Relaxed structures: Si2P2O

In Si2P2O, every P atom was replaced by N, As or Sb. Each began in the structure of Si2P2O, and the atoms and the lattice relaxed within its symmetry.

Si2As2O (Cmc21), held on the lattice of Si2P2O, relaxed in PBEsol (Quantum ESPRESSO):
{"group": "Cmc2_1", "cell": {"a": 10.026, "b": 6.184, "c": 5.8}, "sites": [["As", "8b", 0.1452, 0.2024, 0.6593], ["O", "4a", 0, 0.2685, 0.1661], ["Si", "8b", 0.146, 0.17, 0.254]]}
